Relaxed structures: CuInO2

One point defect at a time was put into CuInO2: Cu vacancy; Cu-on-In antisite; Cu interstitial. The perfect cell has 32 atoms. Its lattice was held, and the atoms relaxed.

A neutral Cu vacancy in CuInO2 (P63/mmc), 32-atom cell, spin-polarized, relaxed in PBE:
{"group": "P-6m2", "cell": {"a": 6.719, "c": 11.645}, "sites": [["Cu", "1c", "1/3", "2/3", 0], ["Cu", "3j", 0.3548, 0.1774, 0], ["Cu", "3k", 0.0018, 0.5009, 0.5], ["In", "2i", "2/3", "1/3", 0.252], ["In", "6n", 0.164, 0.3279, 0.2517], ["O", "2g", 0, 0, 0.3342], ["O", "2h", "1/3", "2/3", 0.159], ["O", "6n", 0.0005, 0.5002, 0.3427], ["O", "6n", 0.3415, 0.1708, 0.1566]]}

A neutral Cu-on-In antisite in CuInO2 (P63/mmc), 32-atom cell, spin-polarized, relaxed in PBE:
{"group": "P-3m1", "cell": {"a": 6.719, "c": 11.645}, "sites": [["Cu", "1a", 0, 0, 0], ["Cu", "2d", "1/3", "2/3", 0.7502], ["Cu", "6i", 0.1609, 0.3217, 0.2467], ["In", "1b", 0, 0, 0.5], ["In", "3e", 0, 0.5, 0], ["In", "3f", 0, 0.5, 0.5], ["O", "2d", "1/3", "2/3", 0.591], ["O", "2d", "1/3", "2/3", 0.9083], ["O", "6i", 0.1619, 0.3239, 0.0899], ["O", "6i", 0.1663, 0.3325, 0.4066]]}

A neutral Cu interstitial in CuInO2 (P63/mmc), 32-atom cell, relaxed in PBE:
{"group": "P3m1", "cell": {"a": 6.719, "c": 11.645}, "sites": [["Cu", "1a", 0, 0, 0.3081], ["Cu", "1a", 0, 0, 0.7524], ["Cu", "1b", "1/3", "2/3", 0.2524], ["Cu", "3d", 0.011, 0.5055, 0.7516], ["Cu", "3d", 0.3869, 0.1934, 0.2467], ["In", "1c", "2/3", "1/3", 0.5078], ["In", "1c", "2/3", "1/3", 0.9877], ["In", "3d", 0.1668, 0.3336, 0.0028], ["In", "3d", 0.1682, 0.3365, 0.5042], ["O", "1a", 0, 0, 0.5927], ["O", "1a", 0, 0, 0.9116], ["O", "1b", "1/3", "2/3", 0.0947], ["O", "1b", "1/3", "2/3", 0.4104], ["O", "3d", 0.0009, 0.5004, 0.594], ["O", "3d", 0.0074, 0.5037, 0.9087], ["O", "3d", 0.3389, 0.1695, 0.4063], ["O", "3d", 0.3448, 0.1724, 0.0896]]}
